Relaxed structures: MgZnSSe

The amount of Fe in MgZnSSe was varied, by putting it in place of one Zn atom (site 3 of 4) in cells of 48 and 16 atoms. In each cell the atoms and the lattice relaxed.

Fe substituting for Zn (site 3 of 4) in MgZnSSe (P3m1), 8.33% Fe, spin-polarized, relaxed in PBE (VASP):
{"group": "P31m", "cell": {"a": 6.992, "c": 26.468}, "sites": [["Fe", "1a", 0, 0, 0.2491], ["Mg", "1a", 0, 0, 0.49], ["Mg", "1a", 0, 0, 0.7606], ["Mg", "2b", "1/3", "2/3", 0.49], ["Mg", "2b", "1/3", "2/3", 0.7605], ["Mg", "3c", 0, 0.6664, 0.3668], ["Mg", "3c", 0, 0.6667, 0.6252], ["S", "1a", 0, 0, 0.0959], ["S", "1a", 0, 0, 0.3372], ["S", "1a", 0, 0, 0.854], ["S", "2b", "1/3", "2/3", 0.0963], ["S", "2b", "1/3", "2/3", 0.3373], ["S", "2b", "1/3", "2/3", 0.8539], ["S", "3c", 0, 0.6666, 0.4598], ["Se", "1a", 0, 0, 0.5878], ["Se", "2b", "1/3", "2/3", 0.5879], ["Se", "3c", 0, 0.6665, 0.9746], ["Se", "3c", 0, 0.6667, 0.7231], ["Se", "3c", 0, 0.6708, 0.2166], ["Zn", "1a", 0, 0, 0.0067], ["Zn", "2b", "1/3", "2/3", 0.0068], ["Zn", "2b", "1/3", "2/3", 0.2482], ["Zn", "3c", 0, 0.6666, 0.8805], ["Zn", "3c", 0, 0.6668, 0.1223]]}

Fe substituting for Zn (site 3 of 4) in MgZnSSe (P3m1), 25% Fe, spin-polarized, relaxed in PBE (VASP):
16
Lattice="-2.0153 3.4907 0 -2.0153 -3.4907 0 0 0 26.4711" pbc="T T T"
Zn -2.015 1.164 0.186
S -2.015 1.164 2.55
Zn -2.015 -1.164 3.247
Se -2.015 -1.164 5.744
Fe -2.015 1.164 6.586
S -2.015 1.164 8.913
Mg -2.015 -1.164 9.702
S -2.015 -1.164 12.163
Mg -2.015 1.164 12.967
Se -2.015 1.164 15.555
Mg -2.015 -1.164 16.55
Se -2.015 -1.164 19.137
Mg -2.015 1.164 20.134
S -2.015 1.164 22.605
Zn -2.015 -1.164 23.312
Se -2.015 -1.164 25.801
